Relaxed structures: LaRu3Si2

Biaxial strain was applied to LaRu3Si2 in the (0001) plane. Positive strain is tensile. Indices refer to the conventional cell of the ordered crystal (P6/mmm). The atoms and the rest of the lattice relaxed, so that the only stress is the imposed one.

LaRu3Si2 (P6/mmm), -1.2% biaxial strain in the (0001) plane, relaxed in PBEsol (Quantum ESPRESSO):
{"group": "P6/mmm", "cell": {"a": 5.542, "c": 3.637}, "sites": [["La", "1a", 0, 0, 0], ["Ru", "3g", 0, 0.5, 0.5], ["Si", "2c", "1/3", "2/3", 0]]}

LaRu3Si2 (P6/mmm), +1.2% biaxial strain in the (0001) plane, relaxed in PBEsol (Quantum ESPRESSO):
{"group": "P6/mmm", "cell": {"a": 5.677, "c": 3.532}, "sites": [["La", "1a", 0, 0, 0], ["Ru", "3g", 0, 0.5, 0.5], ["Si", "2c", "1/3", "2/3", 0]]}

LaRu3Si2 (P6/mmm), +2.4% biaxial strain in the (0001) plane, relaxed in PBEsol (Quantum ESPRESSO):
{"group": "P6/mmm", "cell": {"a": 5.744, "c": 3.455}, "sites": [["La", "1a", 0, 0, 0], ["Ru", "3g", 0, 0.5, 0.5], ["Si", "2c", "1/3", "2/3", 0]]}

LaRu3Si2 (P6/mmm), +2.4% biaxial strain in the (0001) plane, other dimensions held, relaxed in PBEsol (Quantum ESPRESSO):
{"group": "P6/mmm", "cell": {"a": 5.744, "c": 3.593}, "sites": [["La", "1a", 0, 0, 0], ["Ru", "3g", 0, 0.5, 0.5], ["Si", "2c", "1/3", "2/3", 0]]}
